Relaxed structures: GeBiSbTe4

In GeBiSbTe4, every Te atom was replaced by S or Se. Each began in the structure of GeBiSbTe4, and the atoms and the lattice relaxed within its symmetry.

GeBiSbTe4 (I-4m2), unstable to distortion according to a learned potential, relaxed in LDA (VASP):
{"group": "I-4m2", "cell": {"a": 6.041, "c": 11.96}, "sites": [["Bi", "2b", 0, 0, 0.5], ["Ge", "2a", 0, 0, 0], ["Sb", "2d", 0, 0.5, 0.75], ["Te", "4e", 0, 0, 0.2417], ["Te", "4f", 0, 0.5, 0.0041]]}

GeBiSbS4 (I-4m2), unstable to distortion according to a learned potential, relaxed in LDA (VASP):
{"group": "I-4m2", "cell": {"a": 5.449, "c": 10.783}, "sites": [["Bi", "2b", 0, 0, 0.5], ["Ge", "2a", 0, 0, 0], ["S", "4e", 0, 0, 0.2418], ["S", "4f", 0, 0.5, 0.0002], ["Sb", "2d", 0, 0.5, 0.75]]}

GeBiSbSe4 (I-4m2), unstable to distortion according to a learned potential, relaxed in LDA (VASP):
{"group": "I-4m2", "cell": {"a": 5.675, "c": 11.205}, "sites": [["Bi", "2b", 0, 0, 0.5], ["Ge", "2a", 0, 0, 0], ["Sb", "2d", 0, 0.5, 0.75], ["Se", "4e", 0, 0, 0.2417], ["Se", "4f", 0, 0.5, 0.0029]]}
